Computed properties of MnCu5P (P4/mmm)

MnCu5P was derived from MnNi5P (P4/mmm) by replacing Ni by Cu.

The geometry is from PBEsol (VASP, 500 eV cutoff) under symmetry constraints. Single-point runs followed with r2SCAN (VASP). Values from the machine-learned potential MACE-MPA-0 follow a separate relaxation.

Computing times, on virtual CPUs of a shared AMD EPYC server
Method | k-points | One run
PBEsol (VASP) | 11×11×6 | not given
r2SCAN (VASP) | 11×11×6 | not given
MACE-MPA-0 | n/a | under 1 s on 1 CPU
PBEsol+DMFT (w2dynamics) | 12×12×8 | 11 min on 8 CPUs
One run is the wall time to compute the 7-atom cell from scratch, at fixed geometry with those k-points, plus any analysis of its bands, orbitals and charges, which differs between methods. DMFT's k-points and times are for primitive cells, which can have fewer atoms, and one run covers its bands and all the iterations of its loop.

The formation energy's elemental references include antiferromagnetic fcc Mn and orthorhombic P. The anisotropy is the energy with the spins across an axis, as a mean over such directions, less that with them along it. Here that axis is the crystal's main axis of symmetry. It is the spin-orbit part alone, with no dipolar or shape energy, for a perfectly ordered crystal at 0 K, from the magnetic force theorem on a finer k-mesh than the one listed (in the first method, 17×17×10). In tests on 17 metals, PBEsol gave the measured sign for 16, but came within a factor of two for only 10. Bulk MnCu5P was computed with parallel spins. At its relaxed geometry under PBEsol, one antiparallel start ends within 15 meV per magnetic atom, so the true order is left open.

Tetragonal, P4/mmm (No. 123), with a = 3.765 Å, c = 6.243 Å
P 1d (1/2, 1/2, 1/2)
Mn 1a (0, 0, 0)
Cu 1c (1/2, 1/2, 0), 4i (0, 1/2, 0.283)

Property | PBEsol | MACE-MPA-0 | r2SCAN
Formation energy (eV/atom) | 0.096 | 0.053 | n/a
Spin moment per atom (μB) | 0.61 | n/a | 0.66
Volume per atom (Å³) | 12.64 | 13.17 | n/a
Magnetocrystalline anisotropy (positive for an easy axis), in meV/atom | −0.013 | n/a | n/a

It has no band gap in PBEsol, and the states at the Fermi level are mainly Cu d and Mn d. Dynamical mean-field theory (PBEsol+DMFT in w2dynamics; U = 6 eV and J = 0.76 eV on Mn d; a static U of 2 eV on P p) describes the paramagnet at 600 K. Such results depend on U and J, and some true Mott insulators stay metals. The paramagnet is a metal whose carriers scatter strongly off the large moments of Mn, so no mass enhancement is given. It has unscreened d moments of up to 3.6 μB.

At 0 K, MACE-MPA-0 finds no imaginary vibration in a supercell of 56 atoms. In PBEsol it is unstable against its elements.